Relaxed structures: HfZr3O8

One point defect at a time was put into HfZr3O8: O vacancy (site 3 of 4); Hf vacancy. The perfect cell has 48 atoms. Its lattice was held, and the atoms relaxed.

A neutral O vacancy (site 3 of 4) in HfZr3O8 (P-4m2), 48-atom cell, relaxed in PBE (VASP):
47
Lattice="0 7.2279 0 -7.2279 0 0 3.614 3.614 10.5353" pbc="T T T"
Zr -5.42 5.421 0.004
Zr -1.808 5.421 0.004
O -5.408 3.614 1.027
O -1.82 3.614 1.027
O -5.408 7.228 1.027
O -1.82 7.228 1.027
O -3.614 1.807 1.607
O -3.614 5.421 1.639
O 0 5.421 1.601
O 0 1.807 1.681
Zr 0 3.615 2.64
Zr 0 7.226 2.64
Zr -3.614 3.594 2.657
Zr -3.614 7.248 2.657
O -5.44 3.523 3.679
O -1.788 3.523 3.679
O -5.44 7.319 3.679
O -1.788 7.319 3.679
O -3.614 1.807 4.272
O -3.614 5.421 4.263
O 0 5.421 4.253
Hf -1.76 1.807 5.225
Hf 1.76 1.807 5.225
Hf -1.8 5.421 5.296
Hf 1.8 5.421 5.296
O -1.799 3.616 6.27
O 1.8 3.616 6.27
O -1.799 7.225 6.27
O 1.8 7.225 6.27
O 0 9.035 6.782
O -3.614 5.421 6.873
O 0 5.421 6.861
O -3.614 9.035 6.893
Zr -3.614 3.6 7.892
Zr 0 3.604 7.879
Zr -3.614 7.242 7.892
Zr 0 7.238 7.879
O -1.803 3.614 8.914
O 1.803 3.614 8.914
O -1.803 7.228 8.914
O 1.803 7.228 8.914
O -3.614 5.421 9.547
O 0 5.421 9.497
O -3.614 9.035 9.518
O 0 9.035 9.482
Zr -1.794 5.421 10.534
Zr 1.794 5.421 10.534

A neutral Hf vacancy in HfZr3O8 (P-4m2), 48-atom cell, spin-polarized, relaxed in PBE (VASP):
{"group": "I-4m2", "cell": {"a": 7.228, "c": 21.071}, "sites": [["Hf", "2d", 0, 0.5, 0.75], ["Hf", "4e", 0, 0, 0.2449], ["O", "8i", 0, 0.2224, 0.1734], ["O", "8i", 0, 0.237, 0.6747], ["O", "8i", 0, 0.2402, 0.3031], ["O", "8i", 0, 0.2494, 0.5488], ["O", "8i", 0, 0.2504, 0.0493], ["O", "8i", 0, 0.2511, 0.4237], ["O", "8i", 0, 0.2518, 0.9243], ["O", "8i", 0, 0.2605, 0.7993], ["Zr", "2a", 0, 0, 0], ["Zr", "2b", 0, 0, 0.5], ["Zr", "4f", 0, 0.5, 0.5012], ["Zr", "16j", 0.2465, 0.2505, 0.1256]]}
